Relaxed structures: NbMo2

In NbMo2, every Nb atom was replaced by Ta or W. Each began in the structure of NbMo2, and the atoms and the lattice relaxed within its symmetry.

NbMo2 (Fmmm), relaxed in AM05 (SIESTA):
{"group": "Fmmm", "cell": {"a": 3.174, "b": 4.518, "c": 13.396}, "sites": [["Mo", "8i", 0, 0, 0.3304], ["Nb", "4a", 0, 0, 0]]}

TaMo2 (Fmmm), relaxed in PBE (VASP):
{"group": "Fmmm", "cell": {"a": 3.205, "b": 4.596, "c": 13.463}, "sites": [["Mo", "8i", 0, 0, 0.3306], ["Ta", "4a", 0, 0, 0]]}

TaMo2 (Fmmm), relaxed in AM05 (SIESTA):
{"group": "Fmmm", "cell": {"a": 3.173, "b": 4.543, "c": 13.337}, "sites": [["Mo", "8i", 0, 0, 0.3308], ["Ta", "4a", 0, 0, 0]]}

WMo2 (Fmmm), relaxed in PBE (VASP):
{"group": "Fmmm", "cell": {"a": 3.17, "b": 4.482, "c": 13.463}, "sites": [["Mo", "8i", 0, 0, 0.3331], ["W", "4a", 0, 0, 0]]}

WMo2 (Fmmm), relaxed in AM05 (SIESTA):
{"group": "Fmmm", "cell": {"a": 3.14, "b": 4.441, "c": 13.331}, "sites": [["Mo", "8i", 0, 0, 0.3331], ["W", "4a", 0, 0, 0]]}

WMo2 (Fmmm), held on the lattice of NbMo2, relaxed in PBE (VASP):
{"group": "Fmmm", "cell": {"a": 3.205, "b": 4.565, "c": 13.51}, "sites": [["Mo", "8i", 0, 0, 0.3332], ["W", "4a", 0, 0, 0]]}

WMo2 (Fmmm), held on the lattice of NbMo2, relaxed in AM05 (SIESTA):
{"group": "Fmmm", "cell": {"a": 3.174, "b": 4.518, "c": 13.397}, "sites": [["Mo", "8i", 0, 0, 0.3332], ["W", "4a", 0, 0, 0]]}
